Crystal record: K4BrClI2 (Cm)

This crystal was derived from K2ClI (C2/m; itself made from KCl by substitution) by making a 1 + 1 superlattice of Cl and Br (100) planes ({111} on the underlying cubic axes).

How was it computed?
The geometry is from LDA (GPAW, 500 eV cutoff) under symmetry constraints. Single-point runs followed with the hybrid HSE06 (PySCF). Values from the machine-learned potential PET-OMAD-S+D3(BJ) follow a separate relaxation.

Computing times, on virtual CPUs of a shared server
Method | k-points | One run
LDA (GPAW) | 5×5×3 | 3.2 min on 2 CPUs
r2SCAN (VASP) | 5×5×3 | not given
HSE06 (PySCF) | 3×3×2 | not given
PET-OMAD-S+D3(BJ) | n/a | under 1 s on 1 CPU
One run is the wall time to compute the 8-atom cell from scratch, at fixed geometry with those k-points, plus any analysis of its bands, orbitals and charges, which differs between methods.

Spin-orbit coupling is left out of the properties listed below, though the crystal holds I. The formation energy's elemental references include the Br2 molecule and the I2 molecule.

Where are the atoms?
{"space_group": "Cm (No. 8)", "abc_angstrom": [15.217, 4.594, 8.001], "angles": [90, 100.26, 90], "sites": [["Br", "2a", 0.6176, 0, 0.8777], ["Cl", "2a", 0.3786, 0, 0.1227], ["K", "2a", 0.995, 0, 0.0068], ["K", "2a", 0.4989, 0, 0.4909], ["K", "2a", 0.7625, 0, 0.2211], ["K", "2a", 0.2438, 0, 0.781], ["I", "2a", 0.1349, 0, 0.3744], ["I", "2a", 0.8688, 0, 0.6255]]}

What is known of its stability?
At 0 K, PET-OMAD-S+D3(BJ) finds no imaginary vibration in a supercell of 64 atoms.

What does the calculation predict?
Property | Method and value
Band gap (eV) | LDA gives 3.79, HSE06 gives 5.15
Formation energy (eV/atom) | LDA gives −1.907, PET-OMAD-S+D3(BJ) gives −1.891
Volume per atom (Å³) | LDA gives 34.40, PET-OMAD-S+D3(BJ) gives 35.05
Bulk modulus (GPa) | PET-OMAD-S+D3(BJ) gives 17

In LDA the gap is direct; the valence edge is mainly I p.